Relaxed structures: SrSi2

Films of SrSi2 with (11-20) faces were cut to different thicknesses. Each has the bulk's composition, and bare surfaces. The in-plane lattice was held at the bulk's, and all atoms relaxed.

The (11-20) surface of SrSi2 (R-3m), 3.9 Å film, relaxed in PBEsol (GPAW):
6
Lattice="5.9991 0.0013 0 -2.5296 6.2532 0 0 0 14.9464" pbc="T T F"
Sr -1.265 3.127 6.338
Si 1.55 1.96 6.806
Si 1.92 4.295 6.806
Si 3.184 1.168 8.14
Si 0.285 5.086 8.14
Sr 0 0 8.608

The (11-20) surface of SrSi2 (R-3m), 5.8 Å film, relaxed in PBEsol (GPAW):
9
Lattice="5.9991 0.0013 0 -2.5296 6.2532 0 0 0 16.8927" pbc="T T F"
Sr -1.265 3.127 6.525
Si 1.516 1.986 7.094
Si 1.954 4.269 7.094
Sr 0 0 8.446
Si 3.2 1.149 8.446
Si 0.269 5.106 8.446
Si 1.516 1.986 9.798
Si 1.954 4.269 9.798
Sr -1.265 3.127 10.368

The (11-20) surface of SrSi2 (R-3m), 7.8 Å film, relaxed in PBEsol (GPAW):
12
Lattice="5.9991 0.0013 0 -2.5296 6.2532 0 0 0 18.8391" pbc="T T F"
Sr -1.265 3.127 6.334
Si 1.517 1.995 6.807
Si 1.952 4.259 6.807
Si 3.033 1.218 8.436
Si 0.437 5.036 8.436
Sr 0 0 8.501
Sr -1.265 3.127 10.338
Si 1.702 1.91 10.403
Si 1.768 4.345 10.403
Si 3.217 1.132 12.032
Si 0.252 5.122 12.032
Sr 0 0 12.505

The (11-20) surface of SrSi2 (R-3m), 9.7 Å film, relaxed in PBEsol (GPAW):
15
Lattice="5.9991 0.0013 0 -2.5296 6.2532 0 0 0 20.7854" pbc="T T F"
Sr -1.265 3.127 6.312
Si 1.616 1.986 6.722
Si 1.853 4.269 6.722
Sr 0 0 8.396
Si 3.038 1.213 8.449
Si 0.432 5.041 8.449
Si 1.742 1.909 10.393
Sr -1.265 3.127 10.393
Si 1.728 4.345 10.393
Si 3.038 1.213 12.337
Si 0.432 5.041 12.337
Sr 0 0 12.389
Si 1.616 1.986 14.064
Si 1.853 4.269 14.064
Sr -1.265 3.127 14.474
